Relaxed structures: TiNb3Mo2C3

In TiNb3Mo2C3, every Nb atom was replaced by V, Zr or Hf. Each began in the structure of TiNb3Mo2C3, and the atoms and the lattice relaxed within its symmetry.

TiNb3Mo2C3 (P3m1), relaxed in PBEsol (our DFT code):
{"group": "P3m1", "cell": {"a": 3.069, "c": 14.41}, "sites": [["C", "1b", "1/3", "2/3", 0.0009], ["C", "1b", "1/3", "2/3", 0.3321], ["C", "1b", "1/3", "2/3", 0.6697], ["Mo", "1c", "2/3", "1/3", 0.0798], ["Mo", "1c", "2/3", "1/3", 0.7503], ["Nb", "1a", 0, 0, 0.2454], ["Nb", "1a", 0, 0, 0.9145], ["Nb", "1c", "2/3", "1/3", 0.418], ["Ti", "1a", 0, 0, 0.5892]]}

TiNb3Mo2C3 (P3m1), relaxed in optPBE-vdW (VASP):
{"group": "P3m1", "cell": {"a": 3.105, "c": 14.553}, "sites": [["C", "1b", "1/3", "2/3", 0.0008], ["C", "1b", "1/3", "2/3", 0.3321], ["C", "1b", "1/3", "2/3", 0.6695], ["Mo", "1c", "2/3", "1/3", 0.0803], ["Mo", "1c", "2/3", "1/3", 0.7509], ["Nb", "1a", 0, 0, 0.2453], ["Nb", "1a", 0, 0, 0.9141], ["Nb", "1c", "2/3", "1/3", 0.4184], ["Ti", "1a", 0, 0, 0.5885]]}

TiV3Mo2C3 (P3m1), relaxed in PBEsol (our DFT code):
{"group": "P3m1", "cell": {"a": 2.942, "c": 13.744}, "sites": [["C", "1b", "1/3", "2/3", 0.3314], ["C", "1b", "1/3", "2/3", 0.6669], ["C", "1b", "1/3", "2/3", 0.9976], ["Mo", "1c", "2/3", "1/3", 0.0865], ["Mo", "1c", "2/3", "1/3", 0.7561], ["Ti", "1a", 0, 0, 0.5796], ["V", "1a", 0, 0, 0.2512], ["V", "1a", 0, 0, 0.9195], ["V", "1c", "2/3", "1/3", 0.4113]]}

TiV3Mo2C3 (P3m1), relaxed in optPBE-vdW (VASP):
{"group": "P3m1", "cell": {"a": 2.979, "c": 13.895}, "sites": [["C", "1b", "1/3", "2/3", 0.3315], ["C", "1b", "1/3", "2/3", 0.6667], ["C", "1b", "1/3", "2/3", 0.9975], ["Mo", "1c", "2/3", "1/3", 0.087], ["Mo", "1c", "2/3", "1/3", 0.7565], ["Ti", "1a", 0, 0, 0.5791], ["V", "1a", 0, 0, 0.2509], ["V", "1a", 0, 0, 0.919], ["V", "1c", "2/3", "1/3", 0.4118]]}

TiZr3Mo2C3 (P3m1), relaxed in PBEsol (our DFT code):
{"group": "P3m1", "cell": {"a": 3.153, "c": 15.074}, "sites": [["C", "1b", "1/3", "2/3", 0.002], ["C", "1b", "1/3", "2/3", 0.3318], ["C", "1b", "1/3", "2/3", 0.6721], ["Mo", "1c", "2/3", "1/3", 0.0754], ["Mo", "1c", "2/3", "1/3", 0.7451], ["Ti", "1a", 0, 0, 0.5989], ["Zr", "1a", 0, 0, 0.2434], ["Zr", "1a", 0, 0, 0.9127], ["Zr", "1c", "2/3", "1/3", 0.4185]]}

TiZr3Mo2C3 (P3m1), relaxed in optPBE-vdW (VASP):
{"group": "P3m1", "cell": {"a": 3.196, "c": 15.212}, "sites": [["C", "1b", "1/3", "2/3", 0.0019], ["C", "1b", "1/3", "2/3", 0.332], ["C", "1b", "1/3", "2/3", 0.6719], ["Mo", "1c", "2/3", "1/3", 0.076], ["Mo", "1c", "2/3", "1/3", 0.7453], ["Ti", "1a", 0, 0, 0.5984], ["Zr", "1a", 0, 0, 0.2433], ["Zr", "1a", 0, 0, 0.9123], ["Zr", "1c", "2/3", "1/3", 0.4189]]}

TiHf3Mo2C3 (P3m1), relaxed in PBEsol (our DFT code):
{"group": "P3m1", "cell": {"a": 3.127, "c": 14.936}, "sites": [["C", "1b", "1/3", "2/3", 0.0012], ["C", "1b", "1/3", "2/3", 0.3321], ["C", "1b", "1/3", "2/3", 0.6712], ["Hf", "1a", 0, 0, 0.2438], ["Hf", "1a", 0, 0, 0.9125], ["Hf", "1c", "2/3", "1/3", 0.4189], ["Mo", "1c", "2/3", "1/3", 0.0775], ["Mo", "1c", "2/3", "1/3", 0.7466], ["Ti", "1a", 0, 0, 0.5962]]}

TiHf3Mo2C3 (P3m1), relaxed in optPBE-vdW (VASP):
{"group": "P3m1", "cell": {"a": 3.166, "c": 15.086}, "sites": [["C", "1b", "1/3", "2/3", 0.001], ["C", "1b", "1/3", "2/3", 0.3321], ["C", "1b", "1/3", "2/3", 0.6709], ["Hf", "1a", 0, 0, 0.2437], ["Hf", "1a", 0, 0, 0.9122], ["Hf", "1c", "2/3", "1/3", 0.4193], ["Mo", "1c", "2/3", "1/3", 0.0781], ["Mo", "1c", "2/3", "1/3", 0.7472], ["Ti", "1a", 0, 0, 0.5955]]}

TiHf3Mo2C3 (P3m1), held on the lattice of TiNb3Mo2C3, relaxed in r2SCAN (our DFT code):
{"group": "P3m1", "cell": {"a": 3.09, "c": 14.505}, "sites": [["C", "1b", "1/3", "2/3", 0.001], ["C", "1b", "1/3", "2/3", 0.3335], ["C", "1b", "1/3", "2/3", 0.6691], ["Hf", "1a", 0, 0, 0.2441], ["Hf", "1a", 0, 0, 0.9106], ["Hf", "1c", "2/3", "1/3", 0.4229], ["Mo", "1c", "2/3", "1/3", 0.0798], ["Mo", "1c", "2/3", "1/3", 0.7475], ["Ti", "1a", 0, 0, 0.5916]]}

TiHf3Mo2C3 (P3m1), held on the lattice of TiNb3Mo2C3, relaxed in PBEsol (our DFT code):
{"group": "P3m1", "cell": {"a": 3.069, "c": 14.41}, "sites": [["C", "1b", "1/3", "2/3", 0.0011], ["C", "1b", "1/3", "2/3", 0.3336], ["C", "1b", "1/3", "2/3", 0.6689], ["Hf", "1a", 0, 0, 0.2438], ["Hf", "1a", 0, 0, 0.9107], ["Hf", "1c", "2/3", "1/3", 0.4234], ["Mo", "1c", "2/3", "1/3", 0.0796], ["Mo", "1c", "2/3", "1/3", 0.7471], ["Ti", "1a", 0, 0, 0.5918]]}

TiHf3Mo2C3 (P3m1), held on the lattice of TiNb3Mo2C3, relaxed in optPBE-vdW (VASP):
{"group": "P3m1", "cell": {"a": 3.105, "c": 14.554}, "sites": [["C", "1b", "1/3", "2/3", 0.001], ["C", "1b", "1/3", "2/3", 0.3336], ["C", "1b", "1/3", "2/3", 0.6688], ["Hf", "1a", 0, 0, 0.2437], ["Hf", "1a", 0, 0, 0.9104], ["Hf", "1c", "2/3", "1/3", 0.4237], ["Mo", "1c", "2/3", "1/3", 0.08], ["Mo", "1c", "2/3", "1/3", 0.7476], ["Ti", "1a", 0, 0, 0.5913]]}
